Relaxed structures: TiNbZnSn

One point defect at a time was put into TiNbZnSn: Sn-on-Ti antisite; Sn vacancy. The perfect cell has 32 atoms. Its lattice was held, and the atoms relaxed.

TiNbZnSn (Pmmm), relaxed in r2SCAN+SOC:
{"group": "Pmmm", "cell": {"a": 3.965, "b": 4.053, "c": 4.305}, "sites": [["Nb", "1f", 0.5, 0.5, 0], ["Sn", "1d", 0.5, 0, 0.5], ["Ti", "1a", 0, 0, 0], ["Zn", "1g", 0, 0.5, 0.5]]}

A neutral Sn-on-Ti antisite in TiNbZnSn (Pmmm), 32-atom cell, relaxed in r2SCAN:
{"group": "Fmmm", "cell": {"a": 8.613, "b": 15.85, "c": 16.22}, "sites": [["Nb", "16m", 0, 0.1237, 0.1212], ["Nb", "16m", 0, 0.1252, 0.3737], ["Sn", "4a", 0, 0, 0], ["Sn", "16k", 0.25, 0.1249, 0.25], ["Sn", "16o", 0.242, 0.1296, 0.5], ["Ti", "4b", 0, 0, 0.5], ["Ti", "8c", 0, 0.25, 0.25], ["Ti", "8h", 0, 0.2497, 0.5], ["Ti", "8i", 0, 0, 0.249], ["Zn", "16j", 0.25, 0.25, 0.1268], ["Zn", "16n", 0.2417, 0, 0.3729]]}

A neutral Sn-on-Ti antisite in TiNbZnSn (Pmmm), 32-atom cell, relaxed in PBEsol:
{"group": "Fmmm", "cell": {"a": 8.527, "b": 15.683, "c": 16.159}, "sites": [["Nb", "16m", 0, 0.1241, 0.1214], ["Nb", "16m", 0, 0.1252, 0.3737], ["Sn", "4a", 0, 0, 0], ["Sn", "16k", 0.25, 0.1249, 0.25], ["Sn", "16o", 0.242, 0.1295, 0.5], ["Ti", "4b", 0, 0, 0.5], ["Ti", "8c", 0, 0.25, 0.25], ["Ti", "8h", 0, 0.2498, 0.5], ["Ti", "8i", 0, 0, 0.249], ["Zn", "16j", 0.25, 0.25, 0.1269], ["Zn", "16n", 0.242, 0, 0.373]]}

A neutral Sn vacancy in TiNbZnSn (Pmmm), 32-atom cell, relaxed in r2SCAN:
{"group": "Fmmm", "cell": {"a": 8.613, "b": 15.85, "c": 16.22}, "sites": [["Nb", "16j", 0.25, 0.25, 0.1243], ["Nb", "16n", 0.2406, 0, 0.3756], ["Sn", "4a", 0, 0, 0], ["Sn", "8c", 0, 0.25, 0.25], ["Sn", "8h", 0, 0.2485, 0], ["Sn", "8i", 0, 0, 0.2478], ["Ti", "16k", 0.25, 0.1252, 0.25], ["Ti", "16o", 0.2414, 0.1224, 0.5], ["Zn", "16m", 0, 0.1223, 0.3776], ["Zn", "16m", 0, 0.1239, 0.1237]]}

A neutral Sn vacancy in TiNbZnSn (Pmmm), 32-atom cell, relaxed in PBEsol:
{"group": "Fmmm", "cell": {"a": 8.527, "b": 15.683, "c": 16.159}, "sites": [["Nb", "16j", 0.25, 0.25, 0.124], ["Nb", "16n", 0.2412, 0, 0.1247], ["Sn", "4b", 0, 0, 0.5], ["Sn", "8c", 0, 0.25, 0.25], ["Sn", "8h", 0, 0.248, 0.5], ["Sn", "8i", 0, 0, 0.2521], ["Ti", "16k", 0.25, 0.1256, 0.25], ["Ti", "16o", 0.2406, 0.1218, 0], ["Zn", "16m", 0, 0.1221, 0.122], ["Zn", "16m", 0, 0.1239, 0.3761]]}

A neutral Sn vacancy in TiNbZnSn (Pmmm), 32-atom cell, relaxed in r2SCAN+SOC:
{"group": "Fmmm", "cell": {"a": 8.609, "b": 15.862, "c": 16.213}, "sites": [["Nb", "16j", 0.25, 0.25, 0.1244], ["Nb", "16n", 0.2406, 0, 0.3757], ["Sn", "4a", 0, 0, 0], ["Sn", "8c", 0, 0.25, 0.25], ["Sn", "8h", 0, 0.2485, 0], ["Sn", "8i", 0, 0, 0.2478], ["Ti", "16k", 0.25, 0.1252, 0.25], ["Ti", "16o", 0.2414, 0.1225, 0.5], ["Zn", "16m", 0, 0.1223, 0.3777], ["Zn", "16m", 0, 0.1239, 0.1237]]}
